Crystal record: Ga3AlP2Sb2 (I212121)

This crystal was built from Ga3AlAs2Sb2 (Pmm2; itself made from GaSb by substitution) by replacing As by P, then rearranging the Al and Ga atoms into a pattern of space group I212121.

How was it computed?
Structure relaxed by PBE in the program VASP. Also run on that structure: the hybrid HSE06@PBE (GPAW). Relaxed separately: the machine-learned potential PET-OMat-S.

Computing times, on virtual CPUs of a shared server
Method | k-points | One run
PBE (VASP) | 4×4×4 | not given
HSE06@PBE (GPAW) | 2×2×2 | 5.4 min on 4 CPUs
PET-OMat-S | n/a | under 1 s on 1 CPU
One run is the wall time to compute the 16-atom cell from scratch, at fixed geometry with those k-points, plus any analysis of its bands, orbitals and charges, which differs between methods.

The formation energy's elemental references include orthorhombic P.

Where are the atoms?
The crystal is orthorhombic (I212121). Its primitive cell in extended XYZ format, in Å:
16
Lattice="-4.1368 4.1368 0 -4.1381 -4.1381 0 4.1374 0.0007 11.7586" pbc="T T T"
Al 0 0 6.071
Al -2.069 -2.069 2.749
Ga -4.137 -0.001 6.011
Ga 0 0 0.154
Ga -4.137 -0.001 0.155
Ga -2.069 -2.069 8.665
Ga -2.068 2.068 8.664
Ga -2.068 2.068 2.808
P 2.075 0 7.345
P -2.075 0 7.345
P -6.206 -0.007 1.474
P -2.069 0.006 1.474
Sb -0.001 2.067 10.289
Sb 0.001 -2.067 10.289
Sb -4.12 -2.087 4.41
Sb -4.155 2.086 4.41

What does the calculation predict?
Method | Band gap (eV) | Formation energy (eV/atom) | Volume per atom (Å³) | Bulk modulus (GPa)
PBE | 0.21 | −0.243 | 25.16 | n/a
HSE06@PBE | 0.83 | n/a | n/a | n/a
PET-OMat-S | n/a | −0.239 | 25.22 | 57

The PBE gap is so narrow that the bands may be crossed or inverted.

What is known of its stability?
At 0 K, PET-OMat-S finds no imaginary vibration in a supercell of 64 atoms.